Relaxed structures: Mg2YIn3

Films of Mg2YIn3 with (100) faces were cut to different thicknesses. Each has the bulk's composition, and bare surfaces. Indices refer to the conventional cell of the ordered crystal (Cmmm). On the tetragonal axes of the simpler crystal in which Mg and Y aren't told apart, (100) is of the type {110}. The in-plane lattice was held at the bulk's, and all atoms relaxed.

Mg2YIn3 (Cmmm), relaxed in r2SCAN:
{"group": "Cmmm", "cell": {"a": 4.557, "b": 13.88, "c": 4.47}, "sites": [["In", "2c", 0, 0.5, 0.5], ["In", "4j", 0, 0.1699, 0.5], ["Mg", "4i", 0, 0.3263, 0], ["Y", "2a", 0, 0, 0]]}

The (100) surface of Mg2YIn3 (Cmmm), 4.5 Å film, relaxed in r2SCAN:
12
Lattice="4.4692 0 0 0 13.8823 0 0 0 15.2573" pbc="T T F"
In 2.232 0 6.506
Mg 4.467 2.468 6.509
Y 4.467 6.941 6.481
Mg 4.467 11.414 6.509
In 2.232 4.599 6.584
In 2.232 9.283 6.584
In 2.232 2.342 8.673
Mg 4.467 4.473 8.749
Mg 4.467 9.409 8.749
In 2.232 11.54 8.673
Y 4.467 0 8.776
In 2.232 6.941 8.751

The (100) surface of Mg2YIn3 (Cmmm), 4.5 Å film, relaxed in PBEsol:
12
Lattice="4.4221 0 0 0 13.8072 0 0 0 15.2573" pbc="T T F"
In 2.208 0 6.523
Mg 4.419 2.444 6.504
Y 4.419 6.904 6.501
Mg 4.419 11.363 6.504
In 2.208 4.579 6.582
In 2.208 9.228 6.582
In 2.208 2.324 8.676
In 2.208 6.904 8.734
In 2.208 11.483 8.676
Y 4.419 0 8.757
Mg 4.419 4.46 8.754
Mg 4.419 9.347 8.754

The (100) surface of Mg2YIn3 (Cmmm), 6.8 Å film, relaxed in r2SCAN:
18
Lattice="4.4692 0 0 0 13.8823 0 0 0 17.5146" pbc="T T F"
Y 4.466 6.941 6.323
In 2.231 0 6.492
In 2.231 4.66 6.475
In 2.231 9.222 6.475
Mg 4.466 2.529 6.563
Mg 4.466 11.353 6.563
Y 4.466 0 8.757
In 2.231 2.44 8.757
Mg 4.466 4.678 8.757
In 2.231 6.941 8.757
Mg 4.466 9.204 8.757
In 2.231 11.442 8.757
In 2.231 0 11.022
Mg 4.466 2.529 10.951
In 2.231 4.66 11.039
In 2.231 9.222 11.039
Mg 4.466 11.353 10.951
Y 4.466 6.941 11.191

The (100) surface of Mg2YIn3 (Cmmm), 6.8 Å film, relaxed in PBEsol:
18
Lattice="4.4221 0 0 0 13.8072 0 0 0 17.5146" pbc="T T F"
Y 4.419 6.904 6.361
In 2.208 0 6.51
Mg 4.419 2.476 6.549
In 2.208 4.636 6.49
In 2.208 9.171 6.49
Mg 4.419 11.332 6.549
Y 4.419 0 8.757
In 2.207 2.415 8.757
Mg 4.419 4.639 8.757
In 2.207 6.904 8.757
Mg 4.419 9.168 8.757
In 2.207 11.392 8.757
In 2.207 0 11.005
Mg 4.419 2.476 10.966
In 2.207 4.636 11.025
In 2.207 9.171 11.025
Mg 4.419 11.332 10.966
Y 4.419 6.904 11.153

The (100) surface of Mg2YIn3 (Cmmm), 9.0 Å film, relaxed in r2SCAN:
24
Lattice="4.4692 0 0 0 13.8823 0 0 0 19.7719" pbc="T T F"
In 2.23 0 6.314
Mg 4.465 2.494 6.388
Y 4.465 6.941 6.429
Mg 4.465 11.389 6.388
In 2.23 4.617 6.454
In 2.23 9.265 6.454
In 2.23 2.37 8.632
In 2.23 11.512 8.632
Y 4.465 0 8.702
In 2.23 6.941 8.719
Mg 4.465 4.545 8.758
Mg 4.465 9.338 8.758
Mg 4.465 2.397 11.014
Mg 4.465 11.486 11.014
In 2.23 0 11.053
In 2.23 4.571 11.14
Y 4.465 6.941 11.07
In 2.23 9.311 11.14
Y 4.465 0 13.342
In 2.23 2.324 13.318
In 2.23 11.558 13.318
Mg 4.465 4.447 13.384
Mg 4.465 9.435 13.384
In 2.23 6.941 13.458

The (100) surface of Mg2YIn3 (Cmmm), 9.0 Å film, relaxed in PBEsol:
24
Lattice="4.4221 0 0 0 13.8072 0 0 0 19.7719" pbc="T T F"
In 2.207 0 6.338
Mg 4.418 2.466 6.404
Mg 4.418 11.341 6.404
In 2.207 4.602 6.488
Y 4.418 6.904 6.485
In 2.207 9.205 6.488
Y 4.418 0 8.684
In 2.207 2.353 8.66
In 2.207 11.454 8.66
Mg 4.418 4.544 8.782
In 2.207 6.904 8.759
Mg 4.418 9.263 8.782
In 2.207 0 11.013
Mg 4.418 2.36 10.99
Mg 4.418 11.448 10.99
In 2.207 4.551 11.112
Y 4.418 6.904 11.088
In 2.207 9.257 11.112
Y 4.418 0 13.287
In 2.207 2.302 13.283
In 2.207 11.506 13.283
Mg 4.418 4.438 13.368
In 2.207 6.904 13.434
Mg 4.418 9.37 13.368
